Relaxed structures: SrTaNO2

In SrTaNO2, every Ta atom was replaced by V or Nb. Each began in the structure of SrTaNO2, and the atoms and the lattice relaxed within its symmetry.

SrVNO2 (Ima2), unstable to distortion according to a learned potential, relaxed in r2SCAN (our DFT code) (doubtful):
{"group": "Ima2", "cell": {"a": 5.339, "b": 5.357, "c": 8.235}, "sites": [["N", "4a", 0, 0, 0.7432], ["O", "4a", 0, 0, 0.2177], ["O", "4b", 0.25, 0.7291, 0.9723], ["Sr", "4b", 0.25, 0.2447, 0.007], ["V", "4b", 0.25, 0.7349, 0.2638]]}

SrVNO2 (Ima2), unstable to distortion according to a learned potential, relaxed in PBEsol (our DFT code):
{"group": "Ima2", "cell": {"a": 5.337, "b": 5.361, "c": 8.013}, "sites": [["N", "4a", 0, 0, 0.7437], ["O", "4a", 0, 0, 0.2184], ["O", "4b", 0.25, 0.7283, 0.9769], ["Sr", "4b", 0.25, 0.2461, 0.0041], ["V", "4b", 0.25, 0.7352, 0.261]]}

SrVNO2 (Ima2), unstable to distortion according to a learned potential, relaxed in HSE06 (VASP):
{"group": "Ima2", "cell": {"a": 5.282, "b": 5.297, "c": 8.538}, "sites": [["N", "4a", 0, 0, 0.7433], ["O", "4a", 0, 0, 0.2142], ["O", "4b", 0.25, 0.7274, 0.9657], ["Sr", "4b", 0.25, 0.2423, 0.0134], ["V", "4b", 0.25, 0.7355, 0.2673]]}

SrNbNO2 (Ima2), unstable to distortion according to a learned potential, relaxed in r2SCAN (our DFT code):
{"group": "Ima2", "cell": {"a": 5.705, "b": 5.731, "c": 8.06}, "sites": [["N", "4a", 0, 0, 0.2389], ["Nb", "4b", 0.25, 0.2354, 0.2495], ["O", "4a", 0, 0, 0.7971], ["O", "4b", 0.25, 0.1947, 0.5141], ["Sr", "4b", 0.25, 0.7464, 0.4964]]}

SrNbNO2 (Ima2), unstable to distortion according to a learned potential, relaxed in PBEsol (our DFT code):
{"group": "Ima2", "cell": {"a": 5.68, "b": 5.71, "c": 8.003}, "sites": [["N", "4a", 0, 0, 0.2368], ["Nb", "4b", 0.25, 0.2366, 0.2497], ["O", "4a", 0, 0, 0.7999], ["O", "4b", 0.25, 0.1906, 0.5133], ["Sr", "4b", 0.25, 0.7459, 0.4962]]}

SrNbNO2 (Ima2), unstable to distortion according to a learned potential, relaxed in HSE06 (VASP):
{"group": "Ima2", "cell": {"a": 5.686, "b": 5.709, "c": 8.032}, "sites": [["N", "4a", 0, 0, 0.2414], ["Nb", "4b", 0.25, 0.2347, 0.2497], ["O", "4a", 0, 0, 0.7941], ["O", "4b", 0.25, 0.2, 0.5143], ["Sr", "4b", 0.25, 0.7467, 0.4964]]}

SrVNO2 (Ima2), held on the lattice of SrTaNO2, relaxed in r2SCAN (our DFT code):
{"group": "Ima2", "cell": {"a": 5.714, "b": 5.743, "c": 7.979}, "sites": [["N", "4a", 0, 0, 0.2564], ["O", "4a", 0, 0, 0.7822], ["O", "4b", 0.25, 0.234, 0.5277], ["Sr", "4b", 0.25, 0.7411, 0.4901], ["V", "4b", 0.25, 0.2238, 0.2396]]}

SrVNO2 (Ima2), held on the lattice of SrTaNO2, relaxed in PBEsol (our DFT code):
{"group": "Ima2", "cell": {"a": 5.695, "b": 5.726, "c": 7.94}, "sites": [["N", "4a", 0, 0, 0.2559], ["O", "4a", 0, 0, 0.7844], ["O", "4b", 0.25, 0.2317, 0.5268], ["Sr", "4b", 0.25, 0.74, 0.4885], ["V", "4b", 0.25, 0.2245, 0.2405]]}

SrVNO2 (Ima2), held on the lattice of SrTaNO2, relaxed in HSE06 (VASP):
{"group": "Ima2", "cell": {"a": 5.71, "b": 5.736, "c": 7.971}, "sites": [["N", "4a", 0, 0, 0.2565], ["O", "4a", 0, 0, 0.7848], ["O", "4b", 0.25, 0.2351, 0.5307], ["Sr", "4b", 0.25, 0.7378, 0.4852], ["V", "4b", 0.25, 0.2193, 0.2388]]}
